Relaxed structures: Pb2Hg2SeTe3

A uniaxial stress strained Pb2Hg2SeTe3 along [010]. Positive strain is tensile. Indices refer to the conventional cell of the ordered crystal (Cm). The atoms and the rest of the lattice relaxed, so that the only stress is the imposed one.

Pb2Hg2SeTe3 (Cm), -1.2% uniaxial strain along [010], relaxed in PBE (VASP):
{"group": "Cm", "cell": {"a": 16.126, "b": 4.53, "c": 7.981, "beta": 99.29}, "sites": [["Hg", "2a", 0.0077, 0.5, 0.8969], ["Hg", "2a", 0.4978, 0.5, 0.4005], ["Pb", "2a", 0.2693, 0, 0.8309], ["Pb", "2a", 0.2698, 0.5, 0.3018], ["Se", "2a", 0.178, 0.5, 0.9544], ["Te", "2a", 0.1756, 0, 0.457], ["Te", "2a", 0.4254, 0.5, 0.7095], ["Te", "2a", 0.4263, 0, 0.1989]]}

Pb2Hg2SeTe3 (Cm), +1.2% uniaxial strain along [010], relaxed in PBE (VASP):
{"group": "Cm", "cell": {"a": 16.046, "b": 4.64, "c": 7.906, "beta": 99.42}, "sites": [["Hg", "2a", 0.0069, 0.5, 0.8991], ["Hg", "2a", 0.4974, 0.5, 0.4028], ["Pb", "2a", 0.2687, 0, 0.8296], ["Pb", "2a", 0.2697, 0.5, 0.2997], ["Se", "2a", 0.1784, 0.5, 0.9485], ["Te", "2a", 0.1763, 0, 0.4507], ["Te", "2a", 0.4259, 0.5, 0.7149], ["Te", "2a", 0.4267, 0, 0.2046]]}

Pb2Hg2SeTe3 (Cm), +2.4% uniaxial strain along [010], relaxed in PBE (VASP):
{"group": "Cm", "cell": {"a": 16.007, "b": 4.695, "c": 7.864, "beta": 99.56}, "sites": [["Hg", "2a", 0.007, 0.5, 0.903], ["Hg", "2a", 0.4972, 0.5, 0.4065], ["Pb", "2a", 0.2685, 0, 0.8268], ["Pb", "2a", 0.2696, 0.5, 0.2968], ["Se", "2a", 0.1786, 0.5, 0.9435], ["Te", "2a", 0.1764, 0, 0.4455], ["Te", "2a", 0.4261, 0.5, 0.7193], ["Te", "2a", 0.4267, 0, 0.2085]]}

Pb2Hg2SeTe3 (Cm), +2.4% uniaxial strain along [010], other dimensions held, relaxed in PBE (VASP):
{"group": "Cm", "cell": {"a": 16.086, "b": 4.695, "c": 7.944, "beta": 99.34}, "sites": [["Hg", "2a", 0.0063, 0.5, 0.9004], ["Hg", "2a", 0.497, 0.5, 0.4035], ["Pb", "2a", 0.2677, 0, 0.8285], ["Pb", "2a", 0.2688, 0.5, 0.2977], ["Se", "2a", 0.1786, 0.5, 0.9472], ["Te", "2a", 0.1766, 0, 0.4492], ["Te", "2a", 0.4274, 0, 0.2065], ["Te", "2a", 0.4275, 0.5, 0.7171]]}
